Relaxed structures: In2GaP3

In In2GaP3, every P atom was replaced by N, As or Sb. Each began in the structure of In2GaP3, and the atoms and the lattice relaxed within its symmetry.

In2GaN3 (I-4m2), relaxed in PBE (VASP):
{"group": "I-4m2", "cell": {"a": 3.441, "c": 14.752}, "sites": [["Ga", "2a", 0, 0, 0], ["In", "4e", 0, 0, 0.3393], ["N", "2c", 0, 0.5, 0.25], ["N", "4f", 0, 0.5, 0.5707]]}

In2GaAs3 (I-4m2), held on the lattice of In2GaP3, relaxed in PBE (VASP):
{"group": "I-4m2", "cell": {"a": 4.1, "c": 17.49}, "sites": [["As", "2c", 0, 0.5, 0.25], ["As", "4f", 0, 0.5, 0.5745], ["Ga", "2a", 0, 0, 0], ["In", "4e", 0, 0, 0.3374]]}
